Tetragonal MoNiGe2 from first principles

MoNiGe2 was modelled from MoNiCu2 (P4mm) by replacing Cu by Ge.

We optimised the atoms and lattice with plane-wave PBEsol in our DFT code, keeping the symmetry. For comparison we relaxed it with the machine-learned potential PET-OMat-S.

Computing times, on virtual CPUs of a shared AMD EPYC server
Method | k-points | One run
PBEsol (our DFT code) | 14×14×5 | 35 s on 1 CPU
r2SCAN (our DFT code) | 14×14×5 | 58 s on 1 CPU
MS-B86bl (VASP) | 14×14×5 | not given
HSE06 (our DFT code) | 11×11×4 | 83 s on 2 CPUs
PET-OMat-S | n/a | under 1 s on 1 CPU
One run is the wall time to compute the 4-atom cell from scratch, at fixed geometry with those k-points, plus any analysis of its bands, orbitals and charges, which differs between methods.

The properties listed below are for a state with no moment on Ni. The plasma energy is the unscreened one, from the bands' slopes on the Fermi surface, which was sampled on a fine grid of its own, and not on the k-mesh. It is not the plasmon's energy, which is shifted by transitions between bands. Among metals that have been measured, Drude fits to optical data mostly come within 10% of such values for simple and noble metals. They are up to about 40% lower for transition metals and their compounds, and lower still for strongly correlated ones. The mean over directions is a root mean square, and can be far from the value in any one direction: here the values in the basal plane and along c differ by a factor of up to 2.2. The product ρλ of resistivity and mean free path follows from the Fermi surface alone, which was sampled on a fine grid of its own, and not on the k-mesh. It assumes one mean free path λ for all electrons, and gives neither ρ nor λ by itself. The smaller it is, the less resistivity a thin film's or wire's surfaces add. As a guide to real films it is rough: among metals that have been measured, fits to resistivity against thickness match it for some, and are larger for most, at times tenfold. The mean over directions is a harmonic one, and can be far from the value in any one direction: here the values in the basal plane and along c differ by a factor of up to 3.9.

The crystal is tetragonal (P4mm). Its primitive cell in extended XYZ format, in Å:
4
Lattice="2.7278 0 0 0 2.7278 0 0 0 7.9995" pbc="T T T"
Ni 1.364 1.364 1.9
Ge 0 0 3.513
Ge 1.364 1.364 6.117
Mo 0 0 0.158

At 0 K, PBEsol finds almost no stiffness against one strain. In PBEsol it is unstable against its elements.

Method | Formation energy (eV/atom) | Volume per atom (Å³) | Drude plasma energy (mean over directions), in eV | Resistivity times mean free path, ρλ (mean over directions), in 10⁻¹⁶ Ω m²
PBEsol | 0.030 | 14.88 | 4.71 | 10.24
PET-OMat-S | 0.088 | 15.78 | n/a | n/a

It has no band gap in PBEsol, and the states at the Fermi level are mainly Mo d and Ni d. It has none in HSE06 either.